Relaxed structures: Au5CuSn6

In Au5CuSn6, a fraction x of the Au atoms was replaced by Ag. Every composition used one cell of 12 atoms with 5 of these sites, and the atoms and the lattice relaxed.

AgAu4CuSn6 (R3), relaxed in PBEsol:
{"group": "R3", "cell": {"a": 7.453, "c": 16.346}, "sites": [["Ag", "3a", 0, 0, 0.6624], ["Au", "3a", 0, 0, 0.1683], ["Au", "3a", 0, 0, 0.3382], ["Au", "3a", 0, 0, 0.8302], ["Au", "3a", 0, 0, 0.9994], ["Cu", "3a", 0, 0, 0.5011], ["Sn", "9b", 0.0007, 0.3272, 0.5794], ["Sn", "9b", 0.0082, 0.6684, 0.0874]]}

Ag3Au2CuSn6 (R-3), relaxed in PBEsol:
{"group": "R-3", "cell": {"a": 7.433, "c": 16.45}, "sites": [["Ag", "3a", 0, 0, 0], ["Ag", "6c", 0, 0, 0.336], ["Au", "6c", 0, 0, 0.1672], ["Cu", "3b", 0, 0, 0.5], ["Sn", "18f", 0.0002, 0.6763, 0.4237]]}

Ag4AuCuSn6 (R-3), relaxed in PBEsol:
{"group": "R-3", "cell": {"a": 7.441, "c": 16.341}, "sites": [["Ag", "6c", 0, 0, 0.1688], ["Ag", "6c", 0, 0, 0.3354], ["Au", "3a", 0, 0, 0], ["Cu", "3b", 0, 0, 0.5], ["Sn", "18f", 0.0019, 0.3258, 0.5804]]}
